Relaxed structures: ScInSnF6

Sheets with different numbers of (0001) layers were taken from layered ScInSnF6, stacked as in the bulk. Indices refer to the conventional cell of the ordered crystal (P3). Each sheet stands free in vacuum, and its atoms and in-plane lattice relaxed.

ScInSnF6 (P3), relaxed in vdW-DF-C09 (SIESTA):
{"group": "P3", "cell": {"a": 5.958, "c": 4.608}, "sites": [["F", "3d", 0.0845, 0.7706, 0.7904], ["F", "3d", 0.3458, 0.1275, 0.2433], ["In", "1b", "1/3", "2/3", 0.3974], ["Sc", "1a", 0, 0, 0.0299], ["Sn", "1c", "2/3", "1/3", 0.8912]]}

A sheet of ScInSnF6 (P3), 1 layer, relaxed in rVV10 (our DFT code):
9
Lattice="6.05 0 0 -3.025 5.2395 0 0 0 16.8343" pbc="T T F"
In 3.025 1.746 6.662
F 1.573 0.561 8.118
F 4.777 1.081 8.118
F 2.725 3.597 8.118
Sn 0 3.493 9.024
Sc 0 0 9.3
F 0.23 1.766 10.307
F -1.61 4.157 10.307
F 1.38 4.556 10.307

A sheet of ScInSnF6 (P3), 1 layer, relaxed in r2SCAN+rVV10 (our DFT code) (doubtful):
9
Lattice="5.9444 0 0 -2.9722 5.148 0 0 0 16.8343" pbc="T T F"
In 2.972 1.716 6.662
F 1.443 0.819 8.155
F 4.514 0.84 8.155
F 2.96 3.489 8.155
Sn 0 3.432 8.997
Sc 0 0 9.286
F 0.012 1.778 10.283
F -1.439 4.249 10.283
F 1.427 4.269 10.283

A sheet of ScInSnF6 (P3), 1 layer, relaxed in vdW-DF-C09 (SIESTA):
9
Lattice="5.9277 0 0 -2.9639 5.1336 0 0 0 16.8343" pbc="T T F"
In 2.964 1.711 6.673
F 1.583 0.451 8.136
F 4.745 1.146 8.136
F 2.563 3.537 8.136
Sn 0 3.422 8.926
Sc 0 0 9.364
F 0.343 1.74 10.296
F -1.629 3.967 10.296
F 1.286 4.561 10.296

A sheet of ScInSnF6 (P3), 2 layers, relaxed in rVV10 (our DFT code):
18
Lattice="6.0805 0 0 -3.0402 5.2659 0 0 0 21.6988" pbc="T T F"
In 3.04 1.755 6.588
F 1.533 0.634 8.034
F 4.765 1.011 8.034
F 2.823 3.621 8.034
Sn 0 3.511 8.907
Sc 0 0 9.219
F 0.13 1.795 10.214
F -1.551 4.256 10.214
F 1.421 4.481 10.214
In 3.04 1.755 11.653
F 1.568 0.562 13.073
F 4.81 1.077 13.073
F 2.743 3.627 13.073
Sn 0 3.511 13.963
Sc 0 0 14.26
F 0.228 1.779 15.248
F -1.613 4.178 15.248
F 1.385 4.574 15.248

A sheet of ScInSnF6 (P3), 2 layers, relaxed in r2SCAN+rVV10 (our DFT code) (doubtful):
18
Lattice="5.9844 0 0 -2.9922 5.1826 0 0 0 21.6988" pbc="T T F"
In 2.992 1.728 6.653
F 1.427 0.825 8.112
F 4.556 0.823 8.112
F 2.993 3.534 8.112
Sn 0 3.455 8.939
Sc 0 0 9.251
F 0 1.798 10.235
F -1.435 4.283 10.235
F 1.435 4.284 10.235
In 2.992 1.728 11.611
F 1.435 0.815 13.06
F 4.561 0.836 13.06
F 2.98 3.532 13.06
Sn 0 3.455 13.891
Sc 0 0 14.202
F 0.01 1.793 15.177
F -1.444 4.277 15.177
F 1.434 4.294 15.177

A sheet of ScInSnF6 (P3), 2 layers, relaxed in vdW-DF-C09 (SIESTA):
18
Lattice="5.999 0 0 -2.9995 5.1953 0 0 0 21.6988" pbc="T T F"
In 2.999 1.732 6.779
F 1.552 0.52 8.219
F 4.773 1.084 8.219
F 2.674 3.591 8.219
Sn 0 3.464 8.948
Sc 0 0 9.448
F 0.189 1.797 10.354
F -1.538 4.133 10.354
F 1.348 4.46 10.354
In 2.999 1.732 11.534
F 1.574 0.446 12.925
F 4.826 1.14 12.925
F 2.598 3.609 12.925
Sn 0 3.464 13.712
Sc 0 0 14.165
F 0.337 1.759 15.073
F -1.645 4.023 15.073
F 1.307 4.608 15.073
